BaFe2NbO6 (R3)

This crystal was derived from BaFe2TiO6 (R32; itself made from LaAlO3 by substitution) by replacing Ti by Nb.

Method
We optimised the atoms and lattice with plane-wave PBEsol in VASP, keeping the symmetry. For comparison we relaxed it with the machine-learned potential SevenNet-0.

Computing times, on virtual CPUs of a shared server
Method | k-points | One run
PBEsol (VASP) | 7×7×7 | 3.9 min on 4 CPUs
SevenNet-0 | n/a | under 1 s on 1 CPU
One run is the wall time to compute the 10-atom cell from scratch, at fixed geometry with those k-points, plus any analysis of its bands, orbitals and charges, which differs between methods.

PBEsol often misses the gap of magnetic compounds like this one. Bulk BaFe2NbO6 was computed with one antiparallel order, which can lower its symmetry. At its relaxed geometry under PBEsol, the parallel order ends about 235 meV per magnetic atom higher, and no other order was tried.

Structure
The crystal is trigonal (R3). Its primitive cell in JSON:
{"lattice_angstrom": [[-4.8185, -1.5517, 2.6876], [-4.8185, 3.1033, 0.0], [-4.8185, -1.5517, -2.6876]], "species": ["O", "O", "O", "O", "O", "O", "Nb", "Fe", "Fe", "Ba"], "fractional": [[0.6535, 0.0065, 0.3262], [0.0065, 0.3262, 0.6535], [0.3262, 0.6535, 0.0065], [0.9647, 0.4586, 0.026], [0.026, 0.9647, 0.4586], [0.4586, 0.026, 0.9647], [0.0476, 0.0476, 0.0476], [0.7486, 0.7486, 0.7486], [0.2544, 0.2544, 0.2544], [0.514, 0.514, 0.514]]}

Properties
Method | Formation energy (eV/atom) | Spin moment per atom (μB) | Volume per atom (Å³) | Bulk modulus (GPa)
PBEsol | −2.090 | 0.01 | 12.06 | n/a
SevenNet-0 | n/a | n/a | 13.35 | 93

It has no band gap in PBEsol, and the states at the Fermi level are mainly Fe d.

Stability
At 0 K, SevenNet-0 finds no imaginary vibration in a supercell of 80 atoms.